Relaxed structures: Fe2GeSi

Films of Fe2GeSi with (100) faces were cut to different thicknesses. Each has the bulk's composition, and bare surfaces. The in-plane lattice was held at the bulk's, and all atoms relaxed.

The (100) surface of Fe2GeSi (P21), 4.6 Å film, spin-polarized, relaxed in PBE (VASP):
8
Lattice="4.5747 0 0 0 4.5651 0 0 0 16.2746" pbc="T T F"
Ge 1.81 1.616 6.488
Si 4.021 2.937 6.972
Fe 4.141 0.641 7.149
Fe 1.813 3.936 7.408
Fe 2.875 1.653 8.866
Fe 0.548 2.924 9.125
Si 0.667 0.654 9.303
Ge 2.878 3.899 9.787

The (100) surface of Fe2GeSi (P21), 9.1 Å film, spin-polarized, relaxed in PBE (VASP):
16
Lattice="4.5747 0 0 0 4.5651 0 0 0 20.84" pbc="T T F"
Ge 1.686 1.581 6.396
Fe 3.959 0.67 6.754
Si 4.236 3.011 7.384
Fe 1.823 3.928 7.482
Fe 2.882 1.628 8.67
Si 0.534 0.714 8.903
Ge 2.816 3.829 9.668
Fe 0.592 2.897 9.785
Fe 4.152 0.615 11.055
Ge 1.928 1.547 11.172
Si 4.211 2.997 11.937
Fe 1.863 3.91 12.17
Fe 2.922 1.646 13.358
Si 0.509 0.729 13.456
Fe 0.786 2.953 14.086
Ge 3.058 3.864 14.444
